Relaxed structures: RbPtO6Cl

A uniaxial stress strained RbPtO6Cl along [0001]. Positive strain is tensile. Indices refer to the conventional cell of the ordered crystal (P312). The atoms and the rest of the lattice relaxed, so that the only stress is the imposed one.

RbPtO6Cl (P312), relaxed in r2SCAN+rVV10 (our DFT code):
{"group": "P312", "cell": {"a": 4.882, "c": 6.268}, "sites": [["Cl", "1f", "2/3", "1/3", 0.5], ["O", "6l", 0.3866, 0.0421, 0.6578], ["Pt", "1d", "1/3", "2/3", 0.5], ["Rb", "1a", 0, 0, 0]]}

RbPtO6Cl (P312), relaxed in optB88-vdW (SIESTA):
{"group": "P312", "cell": {"a": 5.005, "c": 6.258}, "sites": [["Cl", "1f", "2/3", "1/3", 0.5], ["O", "6l", 0.3771, 0.025, 0.6662], ["Pt", "1d", "1/3", "2/3", 0.5], ["Rb", "1a", 0, 0, 0]]}

RbPtO6Cl (P312), -1% uniaxial strain along [0001], relaxed in r2SCAN (our DFT code):
{"group": "P312", "cell": {"a": 4.899, "c": 6.284}, "sites": [["Cl", "1f", "2/3", "1/3", 0.5], ["O", "6l", 0.3876, 0.0422, 0.6573], ["Pt", "1d", "1/3", "2/3", 0.5], ["Rb", "1a", 0, 0, 0]]}

RbPtO6Cl (P312), -1% uniaxial strain along [0001], relaxed in PBEsol (our DFT code):
{"group": "P312", "cell": {"a": 4.902, "c": 6.237}, "sites": [["Cl", "1f", "2/3", "1/3", 0.5], ["O", "6l", 0.3865, 0.0391, 0.6593], ["Pt", "1d", "1/3", "2/3", 0.5], ["Rb", "1a", 0, 0, 0]]}

RbPtO6Cl (P312), -1% uniaxial strain along [0001], relaxed in r2SCAN+rVV10 (our DFT code):
{"group": "P312", "cell": {"a": 4.886, "c": 6.205}, "sites": [["Cl", "1f", "2/3", "1/3", 0.5], ["O", "6l", 0.387, 0.0422, 0.6592], ["Pt", "1d", "1/3", "2/3", 0.5], ["Rb", "1a", 0, 0, 0]]}

RbPtO6Cl (P312), -1% uniaxial strain along [0001], relaxed in optB88-vdW (SIESTA):
{"group": "P312", "cell": {"a": 5.011, "c": 6.195}, "sites": [["Cl", "1f", "2/3", "1/3", 0.5], ["O", "6l", 0.3776, 0.025, 0.6677], ["Pt", "1d", "1/3", "2/3", 0.5], ["Rb", "1a", 0, 0, 0]]}

RbPtO6Cl (P312), -0.5% uniaxial strain along [0001], relaxed in r2SCAN (our DFT code):
{"group": "P312", "cell": {"a": 4.898, "c": 6.316}, "sites": [["Cl", "1f", "2/3", "1/3", 0.5], ["O", "6l", 0.3874, 0.0421, 0.6566], ["Pt", "1d", "1/3", "2/3", 0.5], ["Rb", "1a", 0, 0, 0]]}

RbPtO6Cl (P312), -0.5% uniaxial strain along [0001], relaxed in PBEsol (our DFT code):
{"group": "P312", "cell": {"a": 4.901, "c": 6.268}, "sites": [["Cl", "1f", "2/3", "1/3", 0.5], ["O", "6l", 0.3863, 0.039, 0.6585], ["Pt", "1d", "1/3", "2/3", 0.5], ["Rb", "1a", 0, 0, 0]]}

RbPtO6Cl (P312), -0.5% uniaxial strain along [0001], relaxed in r2SCAN+rVV10 (our DFT code):
{"group": "P312", "cell": {"a": 4.884, "c": 6.237}, "sites": [["Cl", "1f", "2/3", "1/3", 0.5], ["O", "6l", 0.3867, 0.0421, 0.6585], ["Pt", "1d", "1/3", "2/3", 0.5], ["Rb", "1a", 0, 0, 0]]}

RbPtO6Cl (P312), -0.5% uniaxial strain along [0001], relaxed in optB88-vdW (SIESTA):
{"group": "P312", "cell": {"a": 5.007, "c": 6.226}, "sites": [["Cl", "1f", "2/3", "1/3", 0.5], ["O", "6l", 0.3775, 0.0251, 0.667], ["Pt", "1d", "1/3", "2/3", 0.5], ["Rb", "1a", 0, 0, 0]]}

RbPtO6Cl (P312), +0.5% uniaxial strain along [0001], relaxed in r2SCAN (our DFT code):
{"group": "P312", "cell": {"a": 4.894, "c": 6.379}, "sites": [["Cl", "1f", "2/3", "1/3", 0.5], ["O", "6l", 0.387, 0.0419, 0.6552], ["Pt", "1d", "1/3", "2/3", 0.5], ["Rb", "1a", 0, 0, 0]]}

RbPtO6Cl (P312), +0.5% uniaxial strain along [0001], relaxed in PBEsol (our DFT code):
{"group": "P312", "cell": {"a": 4.898, "c": 6.331}, "sites": [["Cl", "1f", "2/3", "1/3", 0.5], ["O", "6l", 0.3859, 0.0388, 0.6571], ["Pt", "1d", "1/3", "2/3", 0.5], ["Rb", "1a", 0, 0, 0]]}

RbPtO6Cl (P312), +0.5% uniaxial strain along [0001], relaxed in r2SCAN+rVV10 (our DFT code):
{"group": "P312", "cell": {"a": 4.88, "c": 6.299}, "sites": [["Cl", "1f", "2/3", "1/3", 0.5], ["O", "6l", 0.3863, 0.0419, 0.6571], ["Pt", "1d", "1/3", "2/3", 0.5], ["Rb", "1a", 0, 0, 0]]}

RbPtO6Cl (P312), +0.5% uniaxial strain along [0001], relaxed in optB88-vdW (SIESTA):
{"group": "P312", "cell": {"a": 5.003, "c": 6.289}, "sites": [["Cl", "1f", "2/3", "1/3", 0.5], ["O", "6l", 0.3767, 0.0248, 0.6655], ["Pt", "1d", "1/3", "2/3", 0.5], ["Rb", "1a", 0, 0, 0]]}

RbPtO6Cl (P312), +1% uniaxial strain along [0001], relaxed in r2SCAN (our DFT code):
{"group": "P312", "cell": {"a": 4.893, "c": 6.411}, "sites": [["Cl", "1f", "2/3", "1/3", 0.5], ["O", "6l", 0.3868, 0.0419, 0.6545], ["Pt", "1d", "1/3", "2/3", 0.5], ["Rb", "1a", 0, 0, 0]]}

RbPtO6Cl (P312), +1% uniaxial strain along [0001], relaxed in PBEsol (our DFT code):
{"group": "P312", "cell": {"a": 4.896, "c": 6.363}, "sites": [["Cl", "1f", "2/3", "1/3", 0.5], ["O", "6l", 0.3858, 0.0387, 0.6564], ["Pt", "1d", "1/3", "2/3", 0.5], ["Rb", "1a", 0, 0, 0]]}

RbPtO6Cl (P312), +1% uniaxial strain along [0001], relaxed in r2SCAN+rVV10 (our DFT code):
{"group": "P312", "cell": {"a": 4.878, "c": 6.331}, "sites": [["Cl", "1f", "2/3", "1/3", 0.5], ["O", "6l", 0.3861, 0.0419, 0.6564], ["Pt", "1d", "1/3", "2/3", 0.5], ["Rb", "1a", 0, 0, 0]]}

RbPtO6Cl (P312), +1% uniaxial strain along [0001], relaxed in optB88-vdW (SIESTA):
{"group": "P312", "cell": {"a": 5.001, "c": 6.32}, "sites": [["Cl", "1f", "2/3", "1/3", 0.5], ["O", "6l", 0.3765, 0.0247, 0.6647], ["Pt", "1d", "1/3", "2/3", 0.5], ["Rb", "1a", 0, 0, 0]]}

RbPtO6Cl (P312), +1% uniaxial strain along [0001], other dimensions held, relaxed in r2SCAN (our DFT code):
{"group": "P312", "cell": {"a": 4.896, "c": 6.411}, "sites": [["Cl", "1f", "2/3", "1/3", 0.5], ["O", "6l", 0.3869, 0.0419, 0.6545], ["Pt", "1d", "1/3", "2/3", 0.5], ["Rb", "1a", 0, 0, 0]]}

RbPtO6Cl (P312), +1% uniaxial strain along [0001], other dimensions held, relaxed in PBEsol (our DFT code):
{"group": "P312", "cell": {"a": 4.899, "c": 6.363}, "sites": [["Cl", "1f", "2/3", "1/3", 0.5], ["O", "6l", 0.3858, 0.0387, 0.6564], ["Pt", "1d", "1/3", "2/3", 0.5], ["Rb", "1a", 0, 0, 0]]}

RbPtO6Cl (P312), +1% uniaxial strain along [0001], other dimensions held, relaxed in r2SCAN+rVV10 (our DFT code):
{"group": "P312", "cell": {"a": 4.882, "c": 6.331}, "sites": [["Cl", "1f", "2/3", "1/3", 0.5], ["O", "6l", 0.3863, 0.0419, 0.6564], ["Pt", "1d", "1/3", "2/3", 0.5], ["Rb", "1a", 0, 0, 0]]}

RbPtO6Cl (P312), +1% uniaxial strain along [0001], other dimensions held, relaxed in optB88-vdW (SIESTA):
{"group": "P312", "cell": {"a": 5.006, "c": 6.32}, "sites": [["Cl", "1f", "2/3", "1/3", 0.5], ["O", "6l", 0.3765, 0.0245, 0.6648], ["Pt", "1d", "1/3", "2/3", 0.5], ["Rb", "1a", 0, 0, 0]]}
